Relaxed structures: ZrTa4C5

One point defect at a time was put into ZrTa4C5: C vacancy (next to 5 Ta and 1 Zr); Ta vacancy (site 1 of 2); O interstitial. The perfect cell has 30 atoms. Its lattice was held, and the atoms relaxed.

ZrTa4C5 (C2/m), relaxed in r2SCAN:
{"group": "C2/m", "cell": {"a": 10.571, "b": 3.184, "c": 7.809, "beta": 119.51}, "sites": [["C", "2d", 0, 0.5, 0.5], ["C", "4i", 0.1054, 0, 0.897], ["C", "4i", 0.2024, 0.5, 0.3064], ["Ta", "4i", 0.1002, 0, 0.4005], ["Ta", "4i", 0.199, 0.5, 0.795], ["Zr", "2b", 0, 0.5, 0]]}

A neutral C vacancy (next to 5 Ta and 1 Zr) in ZrTa4C5 (C2/m), 30-atom cell, relaxed in r2SCAN:
29
Lattice="5.2853 -4.7767 -0.0009 5.2853 4.7767 -0.0009 -3.845 0 6.7966" pbc="T T T"
Zr 5.278 -0.009 -0.001
Zr 5.278 3.194 -0.001
C 3.777 -1.59 0.714
C 9.062 -0.002 0.713
C 3.77 1.592 0.715
Ta 7.721 -1.528 1.328
Ta 2.436 -0.065 1.329
Ta 7.666 1.592 1.382
C 0.963 -1.579 2.085
C 6.248 -0.013 2.084
Ta 4.81 1.592 2.719
Ta 4.731 -1.515 2.764
Ta -0.555 -0.078 2.765
C 3.371 -3.184 3.389
C 3.361 0.01 3.381
C 3.361 3.174 3.381
Ta 1.949 -1.585 4.081
Ta 7.234 -0.007 4.08
Ta 1.985 1.592 4.129
C 5.771 -1.606 4.692
C 0.486 0.014 4.692
C 5.775 1.592 4.729
Ta -0.956 -1.562 5.416
Ta 4.329 -0.03 5.415
Ta -0.949 1.592 5.419
C 2.94 -1.599 6.102
C -2.345 0.007 6.103
C 2.938 1.592 6.07
Zr 1.411 -3.184 6.769

A neutral C vacancy (next to 5 Ta and 1 Zr) in ZrTa4C5 (C2/m), 30-atom cell, relaxed in PBEsol:
29
Lattice="5.2549 -4.75 -0.0014 5.2549 4.75 -0.0014 -3.8235 0 6.7559" pbc="T T T"
Zr 5.25 -0.01 -0.001
Zr 5.25 3.176 -0.001
C 3.759 -1.581 0.707
C 9.014 -0.002 0.706
C 3.751 1.583 0.708
Ta 7.674 -1.52 1.32
Ta 2.42 -0.063 1.321
Ta 7.621 1.583 1.37
C 0.956 -1.57 2.069
C 6.211 -0.013 2.068
Ta 4.704 -1.509 2.742
Ta -0.551 -0.075 2.743
Ta 4.776 1.583 2.698
C 3.352 -3.167 3.368
C 3.341 0.01 3.361
C 3.341 3.157 3.361
Ta 1.934 -1.575 4.056
Ta 7.189 -0.008 4.055
Ta 1.97 1.583 4.105
C 5.738 -1.598 4.666
C 0.483 0.014 4.667
C 5.743 1.583 4.703
Ta -0.947 -1.556 5.386
Ta 4.308 -0.027 5.385
Ta -0.942 1.583 5.389
C 2.917 1.583 6.035
C 2.92 -1.591 6.065
C -2.335 0.008 6.067
Zr 1.404 -3.167 6.728

A neutral Ta vacancy (site 1 of 2) in ZrTa4C5 (C2/m), 30-atom cell, relaxed in r2SCAN:
29
Lattice="5.2853 -4.7767 -0.0009 5.2853 4.7767 -0.0009 -3.845 0 6.7966" pbc="T T T"
C 3.767 -1.591 0.697
C 3.767 1.591 0.697
C 9.07 0 0.837
Ta 7.65 -1.576 1.334
Ta 2.359 0 1.275
Ta 7.65 1.576 1.334
C 0.969 -1.574 2.081
C 6.252 0 2.082
C 0.969 1.574 2.081
Ta 4.815 -1.554 2.769
Ta -0.46 0 2.781
Ta 4.815 1.554 2.769
C 3.36 0 3.321
C 3.37 -3.181 3.407
C 3.37 3.181 3.407
Ta 2.04 -1.54 4.093
Ta 7.167 0 4.118
Ta 2.04 1.54 4.093
C 5.812 -1.647 4.668
C 0.496 0 4.719
C 5.812 1.647 4.668
Ta -0.96 -1.667 5.42
Ta -0.96 1.667 5.42
C 2.906 -1.655 6.114
C -2.368 0 6.081
C 2.906 1.655 6.114
Zr 1.344 -3.225 6.785
Zr 1.473 0 6.76
Zr 1.344 3.225 6.785

A neutral Ta vacancy (site 1 of 2) in ZrTa4C5 (C2/m), 30-atom cell, relaxed in PBEsol:
29
Lattice="5.2549 -4.75 -0.0014 5.2549 4.75 -0.0014 -3.8235 0 6.7559" pbc="T T T"
C 3.752 -1.581 0.694
C 3.752 1.581 0.694
C 9.018 0 0.813
Ta 7.608 -1.57 1.33
Ta 2.347 0 1.28
Ta 7.608 1.57 1.33
C 0.961 -1.567 2.067
C 6.214 0 2.067
C 0.961 1.567 2.067
Ta 4.782 -1.552 2.74
Ta 4.782 1.552 2.74
Ta -0.465 0 2.758
C 3.344 0 3.315
C 3.348 -3.165 3.382
C 3.348 3.165 3.382
Ta 2.016 -1.536 4.068
Ta 7.129 0 4.087
Ta 2.016 1.536 4.068
C 5.771 -1.631 4.645
C 5.771 1.631 4.645
C 0.491 0 4.694
Ta -0.95 -1.644 5.388
Ta -0.95 1.644 5.388
C -2.355 0 6.046
C 2.894 -1.637 6.074
C 2.894 1.637 6.074
Zr 1.346 -3.204 6.745
Zr 1.463 0 6.725
Zr 1.346 3.204 6.745

A neutral O interstitial in ZrTa4C5 (C2/m), 30-atom cell, relaxed in r2SCAN:
31
Lattice="5.2853 -4.7767 -0.0009 5.2853 4.7767 -0.0009 -3.845 0 6.7966" pbc="T T T"
Zr 5.403 -3.212 0.007
Zr 5.403 0.131 0.007
C 9.107 0.069 0.695
C 3.822 1.626 0.696
C 3.721 -1.541 1.046
Ta 7.715 -1.541 1.372
Ta 2.397 0.092 1.516
Ta 7.682 1.603 1.515
C 0.981 -1.541 2.097
C 6.257 0.034 2.081
C 0.972 1.661 2.082
Ta -0.451 0.068 2.69
Ta 4.835 1.627 2.689
Ta 4.889 -1.541 2.802
C 3.351 3.236 3.297
C 3.403 -3.138 3.434
C 3.403 0.056 3.434
Ta 7.22 0.056 4.044
Ta 1.935 1.639 4.045
Ta 1.946 -1.541 4.076
C 0.523 0.08 4.67
C 5.809 1.615 4.669
C 5.807 -1.541 4.76
Ta -1.037 -1.541 5.144
Ta 4.387 0.09 5.41
Ta -0.898 1.605 5.411
C 3.017 -1.541 6.07
C -2.259 0.022 6.103
C 3.026 1.673 6.102
O 0.367 -1.541 6.572
Zr 1.516 3.236 6.784

A neutral O interstitial in ZrTa4C5 (C2/m), 30-atom cell, relaxed in PBEsol:
31
Lattice="5.2549 -4.75 -0.0014 5.2549 4.75 -0.0014 -3.8235 0 6.7559" pbc="T T T"
Zr 5.373 -3.201 0.009
Zr 5.373 0.137 0.009
C 9.054 0.065 0.69
C 3.799 1.62 0.691
C 3.709 -1.532 1.016
Ta 7.662 -1.532 1.355
Ta 2.378 0.09 1.49
Ta 7.633 1.595 1.489
C 0.975 -1.532 2.082
C 6.222 0.035 2.072
C 0.967 1.651 2.073
Ta -0.454 0.066 2.675
Ta 4.801 1.62 2.673
Ta 4.849 -1.532 2.789
C 3.328 3.218 3.278
C 3.383 -3.12 3.411
C 3.383 0.056 3.411
Ta 7.184 0.057 4.026
Ta 1.929 1.629 4.027
Ta 1.944 -1.532 4.05
C 0.519 0.076 4.646
C 5.774 1.609 4.645
C 5.774 -1.532 4.731
Ta -1.036 -1.532 5.125
Ta 4.365 0.087 5.384
Ta -0.89 1.598 5.386
C 2.996 -1.532 6.036
C -2.251 0.019 6.07
C 3.004 1.667 6.068
O 0.389 -1.532 6.517
Zr 1.498 3.218 6.748
